Crystal record: LaGaAl2O6 (P-1)

LaGaAl2O6 was derived from ScAlO3 (P21/m) by replacing Sc by La, then replacing 50% of the La by Ga in an ordered pattern.

Method
The geometry is from HSE06 (our DFT code, 420 eV cutoff) under symmetry constraints. Values from r2SCAN (our DFT code) follow a separate relaxation.

Computing times, on virtual CPUs of a shared AMD EPYC server
Method | k-points | One run
HSE06 (our DFT code) | 4×4×4 | 2.8 min on 2 CPUs
HSE06 (VASP) | 3×3×3 | not given
r2SCAN (our DFT code) | 4×4×4 | 2 min on 1 CPU
SCAN (VASP) | 4×4×4 | not given
rMS-RPBEl (VASP) | 4×4×4 | not given
DSH (VASP) | 2×2×2 | not given
One run is the wall time to compute the 20-atom cell from scratch, at fixed geometry with those k-points, plus any analysis of its bands, orbitals and charges, which differs between methods. One run of DSH (VASP) leaves out the run for its permittivity. Semilocal runs correct the energies, forces and stresses of HSE06 (VASP) for a coarse k-mesh, and a single run's time leaves them out.

Structure
{"space_group": "P-1 (No. 2)", "abc_angstrom": [6.481, 6.617, 7.246], "angles": [65.58, 65.27, 65.15], "sites": [["O", "2i", 0.5579, 0.3882, 0.3675], ["O", "2i", 0.1538, 0.8052, 0.3473], ["O", "2i", 0.8522, 0.0957, 0.1323], ["O", "2i", 0.287, 0.5245, 0.0993], ["O", "2i", 0.4131, 0.0687, 0.2706], ["O", "2i", 0.1806, 0.325, 0.8073], ["Al", "2i", 0.5473, 0.2952, 0.1754], ["Al", "2i", 0.0414, 0.7915, 0.1612], ["Ga", "2i", 0.5114, 0.2608, 0.6609], ["La", "2i", 0.0242, 0.2598, 0.2565]]}

Properties
Property | Method and value
Band gap (eV) | HSE06 gives 5.21, r2SCAN gives 4.12
Formation energy (eV/atom) | HSE06 gives −2.916, r2SCAN gives −3.057
Volume per atom (Å³) | HSE06 gives 12.26, r2SCAN gives 12.26

In HSE06 the gap is direct in this ordered cell; the valence edge is mainly O p; the conduction edge is mainly O s and Ga s. The hybrid DSH in the program VASP disagrees on the band gap, giving 6.85 eV.

Stability
At 0 K, PBEsol in our DFT code finds no imaginary vibration at the zone centre.